Relaxed structures: Ru8Ge

In Ru8Ge, every Ru atom was replaced by Co, Cu or Pt. Each began in the structure of Ru8Ge, and the atoms and the lattice relaxed within its symmetry.

Ru8Ge (I4/mmm), relaxed in optB86b-vdW (VASP):
{"group": "I4/mmm", "cell": {"a": 8.066, "c": 3.803}, "sites": [["Ge", "2a", 0, 0, 0], ["Ru", "8h", 0.1734, 0.1734, 0.5], ["Ru", "8i", 0, 0.3406, 0]]}

Pt8Ge (I4/mmm), relaxed in PBEsol (GPAW):
{"group": "I4/mmm", "cell": {"a": 8.258, "c": 3.955}, "sites": [["Ge", "2a", 0, 0, 0], ["Pt", "8h", 0.1642, 0.1642, 0.5], ["Pt", "8i", 0, 0.33, 0]]}

Pt8Ge (I4/mmm), relaxed in optB86b-vdW (VASP):
{"group": "I4/mmm", "cell": {"a": 8.321, "c": 3.994}, "sites": [["Ge", "2a", 0, 0, 0], ["Pt", "8h", 0.1644, 0.1644, 0.5], ["Pt", "8i", 0, 0.33, 0]]}

Pt8Ge (I4/mmm), held on the lattice of Ru8Ge, relaxed in r2SCAN (VASP):
{"group": "I4/mmm", "cell": {"a": 8.068, "c": 3.804}, "sites": [["Ge", "2a", 0, 0, 0], ["Pt", "8h", 0.1634, 0.1634, 0.5], ["Pt", "8i", 0, 0.3301, 0]]}

Pt8Ge (I4/mmm), held on the lattice of Ru8Ge, relaxed in PBEsol (GPAW):
{"group": "I4/mmm", "cell": {"a": 8.021, "c": 3.781}, "sites": [["Ge", "2a", 0, 0, 0], ["Pt", "8h", 0.1637, 0.1637, 0.5], ["Pt", "8i", 0, 0.3305, 0]]}
